Relaxed structures: Sr2Pd3

In Sr2Pd3, every Sr atom was replaced by Na, Ba, La or Eu. Each began in the structure of Sr2Pd3, and the atoms and the lattice relaxed within its symmetry.

Sr2Pd3 (Immm), relaxed in HISS (our DFT code):
{"group": "Immm", "cell": {"a": 4.654, "b": 5.726, "c": 8.909}, "sites": [["Pd", "2b", 0, 0.5, 0.5], ["Pd", "4g", 0, 0.258, 0], ["Sr", "4i", 0, 0, 0.2999]]}

Na2Pd3 (Immm), relaxed in BEEF-vdW (VASP):
{"group": "Immm", "cell": {"a": 4.585, "b": 5.297, "c": 8.872}, "sites": [["Na", "4i", 0, 0, 0.2999], ["Pd", "2b", 0, 0.5, 0.5], ["Pd", "4g", 0, 0.2556, 0]]}

Na2Pd3 (Immm), relaxed in r2SCAN (our DFT code):
{"group": "Immm", "cell": {"a": 4.464, "b": 5.152, "c": 8.807}, "sites": [["Na", "4i", 0, 0, 0.2993], ["Pd", "2b", 0, 0.5, 0.5], ["Pd", "4g", 0, 0.256, 0]]}

Na2Pd3 (Immm), relaxed in HSE06 (our DFT code):
{"group": "Immm", "cell": {"a": 4.53, "b": 5.197, "c": 8.756}, "sites": [["Na", "4i", 0, 0, 0.3015], ["Pd", "2b", 0, 0.5, 0.5], ["Pd", "4g", 0, 0.253, 0]]}

Na2Pd3 (Immm), relaxed in HISS (our DFT code):
{"group": "Immm", "cell": {"a": 4.547, "b": 5.22, "c": 8.726}, "sites": [["Na", "4i", 0, 0, 0.3019], ["Pd", "2b", 0, 0.5, 0.5], ["Pd", "4g", 0, 0.2526, 0]]}

Ba2Pd3 (Immm), relaxed in BEEF-vdW (VASP):
{"group": "Immm", "cell": {"a": 4.898, "b": 5.809, "c": 9.419}, "sites": [["Ba", "4i", 0, 0, 0.3036], ["Pd", "2b", 0, 0.5, 0.5], ["Pd", "4g", 0, 0.2541, 0]]}

Ba2Pd3 (Immm), relaxed in r2SCAN (our DFT code):
{"group": "Immm", "cell": {"a": 4.802, "b": 5.64, "c": 9.383}, "sites": [["Ba", "4i", 0, 0, 0.3049], ["Pd", "2b", 0, 0.5, 0.5], ["Pd", "4g", 0, 0.251, 0]]}

Ba2Pd3 (Immm), relaxed in HSE06 (our DFT code):
{"group": "Immm", "cell": {"a": 4.84, "b": 5.704, "c": 9.289}, "sites": [["Ba", "4i", 0, 0, 0.3037], ["Pd", "2b", 0, 0.5, 0.5], ["Pd", "4g", 0, 0.2522, 0]]}

Ba2Pd3 (Immm), relaxed in HISS (our DFT code):
{"group": "Immm", "cell": {"a": 4.864, "b": 5.737, "c": 9.232}, "sites": [["Ba", "4i", 0, 0, 0.3031], ["Pd", "2b", 0, 0.5, 0.5], ["Pd", "4g", 0, 0.2529, 0]]}

La2Pd3 (Immm), relaxed in BEEF-vdW (VASP):
{"group": "Immm", "cell": {"a": 4.881, "b": 5.69, "c": 8.463}, "sites": [["La", "4i", 0, 0, 0.3037], ["Pd", "2b", 0, 0.5, 0.5], ["Pd", "4g", 0, 0.2577, 0]]}

La2Pd3 (Immm), relaxed in r2SCAN (our DFT code):
{"group": "Immm", "cell": {"a": 4.866, "b": 5.532, "c": 8.372}, "sites": [["La", "4i", 0, 0, 0.3067], ["Pd", "2b", 0, 0.5, 0.5], ["Pd", "4g", 0, 0.2526, 0]]}

La2Pd3 (Immm), relaxed in HSE06 (our DFT code):
{"group": "Immm", "cell": {"a": 4.899, "b": 5.528, "c": 8.361}, "sites": [["La", "4i", 0, 0, 0.3055], ["Pd", "2b", 0, 0.5, 0.5], ["Pd", "4g", 0, 0.2529, 0]]}

La2Pd3 (Immm), relaxed in HISS (our DFT code):
{"group": "Immm", "cell": {"a": 4.917, "b": 5.541, "c": 8.359}, "sites": [["La", "4i", 0, 0, 0.3048], ["Pd", "2b", 0, 0.5, 0.5], ["Pd", "4g", 0, 0.2533, 0]]}

Eu2Pd3 (Immm), spin-polarized, relaxed in BEEF-vdW (VASP):
{"group": "Immm", "cell": {"a": 4.646, "b": 5.763, "c": 8.709}, "sites": [["Eu", "4i", 0, 0, 0.3004], ["Pd", "2b", 0, 0.5, 0.5], ["Pd", "4g", 0, 0.2627, 0]]}

Eu2Pd3 (Immm), spin-polarized, relaxed in r2SCAN (our DFT code):
{"group": "Immm", "cell": {"a": 4.586, "b": 5.59, "c": 8.619}, "sites": [["Eu", "4i", 0, 0, 0.302], ["Pd", "2b", 0, 0.5, 0.5], ["Pd", "4g", 0, 0.2593, 0]]}

Eu2Pd3 (Immm), spin-polarized, relaxed in HSE06 (our DFT code):
{"group": "Immm", "cell": {"a": 4.621, "b": 5.651, "c": 8.813}, "sites": [["Eu", "4i", 0, 0, 0.3014], ["Pd", "2b", 0, 0.5, 0.5], ["Pd", "4g", 0, 0.258, 0]]}

Eu2Pd3 (Immm), spin-polarized, relaxed in HISS (our DFT code):
{"group": "Immm", "cell": {"a": 4.631, "b": 5.696, "c": 8.768}, "sites": [["Eu", "4i", 0, 0, 0.3007], ["Pd", "2b", 0, 0.5, 0.5], ["Pd", "4g", 0, 0.2589, 0]]}

Ba2Pd3 (Immm), held on the lattice of Sr2Pd3, relaxed in PBEsol (our DFT code):
{"group": "Immm", "cell": {"a": 4.578, "b": 5.526, "c": 8.947}, "sites": [["Ba", "4i", 0, 0, 0.3032], ["Pd", "2b", 0, 0.5, 0.5], ["Pd", "4g", 0, 0.2542, 0]]}

Ba2Pd3 (Immm), held on the lattice of Sr2Pd3, relaxed in BEEF-vdW (VASP):
{"group": "Immm", "cell": {"a": 4.707, "b": 5.786, "c": 9.05}, "sites": [["Ba", "4i", 0, 0, 0.3018], ["Pd", "2b", 0, 0.5, 0.5], ["Pd", "4g", 0, 0.2578, 0]]}

Ba2Pd3 (Immm), held on the lattice of Sr2Pd3, relaxed in r2SCAN (our DFT code):
{"group": "Immm", "cell": {"a": 4.626, "b": 5.604, "c": 9.007}, "sites": [["Ba", "4i", 0, 0, 0.3028], ["Pd", "2b", 0, 0.5, 0.5], ["Pd", "4g", 0, 0.2548, 0]]}

Ba2Pd3 (Immm), held on the lattice of Sr2Pd3, relaxed in HSE06 (our DFT code):
{"group": "Immm", "cell": {"a": 4.65, "b": 5.675, "c": 8.97}, "sites": [["Ba", "4i", 0, 0, 0.3021], ["Pd", "2b", 0, 0.5, 0.5], ["Pd", "4g", 0, 0.2558, 0]]}

Ba2Pd3 (Immm), held on the lattice of Sr2Pd3, relaxed in HISS (our DFT code):
{"group": "Immm", "cell": {"a": 4.652, "b": 5.73, "c": 8.907}, "sites": [["Ba", "4i", 0, 0, 0.3015], ["Pd", "2b", 0, 0.5, 0.5], ["Pd", "4g", 0, 0.2569, 0]]}
